Pd3Ru2PtSi3 (Amm2)

Pd3Ru2PtSi3 was derived from PdNiSi (P-62m) by replacing Ni by Ru, then replacing 33.3% of the Ru by Pt in an ordered pattern.

PBEsol: plane-wave DFT (GPAW), gave the structure
MACE-MPA-0: machine-learned potential, relaxed for itself
LAK: meta-GGA DFT (VASP), at the PBEsol geometry

Computing times, on virtual CPUs of a shared server
Method | k-points | One run
PBEsol (GPAW) | 6×6×8 | 1.9 min on 6 CPUs
LAK (VASP) | 6×6×8 | not given
MACE-MPA-0 | n/a | under 1 s on 1 CPU
One run is the wall time to compute the 9-atom cell from scratch, at fixed geometry with those k-points, plus any analysis of its bands, orbitals and charges, which differs between methods.

The density of states is a broadened average over interpolated bands, and can be 20% or more from the value at the Fermi level itself.

Property | Method and value
Formation energy (eV/atom) | PBEsol gives −0.543, MACE-MPA-0 gives −0.551
Volume per atom (Å³) | PBEsol gives 13.98, MACE-MPA-0 gives 14.19
Bulk modulus (GPa) | MACE-MPA-0 gives 192
Density of states within 0.4 eV of E_F (states/eV per atom) | PBEsol gives 0.60, LAK gives 0.54

It has no band gap in PBEsol, and the states at the Fermi level are mainly Ru d and Pd d.

At 0 K, MACE-MPA-0 finds it unstable, with imaginary vibration in a supercell of 72 atoms (down to 45i cm⁻¹).

The crystal is orthorhombic (Amm2). Its primitive cell in POSCAR format:
Pd3Ru2PtSi3
1.0
-3.1761 5.372 0
-3.1761 -5.372 0
0 0 3.6865
Si Pt Ru Pd
3 1 2 3
Direct
0.6626 0.3218 0
0.3218 0.6626 0
0.0021 0.0021 0.5
0.7284 0.7284 0
0.257 0.0026 0
0.0026 0.257 0
0.3955 0.3955 0.5
0.6088 0.0212 0.5
0.0212 0.6088 0.5